Crystal record: NbCu (R-3m)

NbCu was built from TiCu (R-3m; itself made from Ti by substitution) by replacing Ti by Nb.

How was it computed?
The geometry is from PBEsol (Quantum ESPRESSO, 50 Ry cutoff) under symmetry constraints. Values from the machine-learned potential SevenNet-l3i5 follow a separate relaxation.

Computing times, on virtual CPUs of a shared server
Method | k-points | One run
PBEsol (Quantum ESPRESSO) | 15×15×15 | 70 s on 4 CPUs
r2SCAN (VASP) | 15×15×15 | not given
SevenNet-l3i5 | n/a | under 1 s on 1 CPU
One run is the wall time to compute the 2-atom cell from scratch, at fixed geometry with those k-points, plus any analysis of its bands, orbitals and charges, which differs between methods.

A machine-learned potential finds that this structure, once disturbed, distorts and gains at least 161 meV per atom. The density of states is a broadened average over interpolated bands, and can be 20% or more from the value at the Fermi level itself. The Fermi velocity is from interpolated bands, which at times puts it 10 to 20% too low.

Where are the atoms?
The crystal is trigonal (R-3m). Its primitive cell in extended XYZ format, in Å:
2
Lattice="2.7199 0 0 -1.3599 -2.3555 0 0 1.5703 -4.628" pbc="T T T"
Nb 0 0 0
Cu 1.36 0.785 -2.314

What does the calculation predict?
Formation energy (eV/atom): PBEsol gives 0.255, SevenNet-l3i5 gives 0.359
Volume per atom (Å³): PBEsol gives 14.82, SevenNet-l3i5 gives 15.85
Density of states at E_F (states/eV per atom): PBEsol gives 0.86
Mean Fermi velocity (10⁵ m/s): PBEsol gives 5.3

It has no band gap in PBEsol, and the states at the Fermi level are mainly Nb d.

What is known of its stability?
At 0 K, SevenNet-l3i5 finds it unstable against strain. In PBEsol it is unstable against its elements.